Monoclinic K2HgSeTe from first principles

The starting structure is a calculated one from the Alexandria database (agm005001784).

Our DFT code relaxed the cell in HSE06, with our DFT code's soft PAW datasets, plane waves to 420 eV, Gaussian smearing of 0.02 eV. That geometry also served for the hybrid HISS+SOC (our DFT code). A copy was also relaxed with r2SCAN (our DFT code) and the machine-learned potential MACE-MPA-0.

Computing times, on virtual CPUs of a shared AMD EPYC server
Method | k-points | One run
HSE06 (our DFT code) | 3×6×3 | 77 s on 4 CPUs
r2SCAN (our DFT code) | 3×6×3 | 81 s on 1 CPU
r2SCAN-L (VASP) | 3×6×3 | not given
r2SCAN+D3(BJ)-ATM (our DFT code) | 3×6×3 | 40 s on 1 CPU
HISS+SOC (our DFT code) | 2×4×2 | 4.7 min on 6 CPUs
MACE-MPA-0 | n/a | under 1 s on 1 CPU
One run is the wall time to compute the 10-atom cell from scratch, at fixed geometry with those k-points, plus any analysis of its bands, orbitals and charges, which differs between methods. Semilocal runs correct the energies, forces and stresses of HISS+SOC (our DFT code) for a coarse k-mesh, and a single run's time leaves them out.

HISS is a doubly range-separated hybrid on PBE, with exact exchange only at middle range.

The crystal is monoclinic (P21/m). Its primitive cell in POSCAR format:
K2HgSeTe
1.0
8.5123 0 -0.0144
0 4.5667 0
-3.1316 0 9.944
K Se Te Hg
4 2 2 2
Direct
0.1766 0.75 0.3937
0.8234 0.25 0.6063
0.1995 0.75 0.9604
0.8005 0.25 0.0396
0.8012 0.75 0.8181
0.1988 0.25 0.1819
0.7137 0.75 0.303
0.2863 0.25 0.697
0.4913 0.75 0.7422
0.5087 0.25 0.2578

Hg has 1 Se at 2.52 and 2 Te at 2.83 Å.

Property | HSE06 | r2SCAN | HISS+SOC | MACE-MPA-0
Band gap (eV) | 1.50 | 1.06 | 1.75 | n/a
Formation energy (eV/atom) | −0.911 | −0.943 | n/a | −0.819
Volume per atom (Å³) | 38.63 | 37.78 | n/a | 39.21
Bulk modulus (GPa) | n/a | n/a | n/a | 13
Harmonic-mean electron mass (m_e) | n/a | 0.213 | 0.229 | n/a
Harmonic-mean hole mass (m_e) | n/a | 0.39 | 0.41 | n/a

In HSE06 the gap is direct. LDA in the program VASP disagrees on the band gap, giving 0.59 eV. Local-orbital LDA in the program CP2K disagrees on the band gap, giving 0.60 eV.

At 0 K, PBEsol in our DFT code finds no imaginary vibration at the zone centre.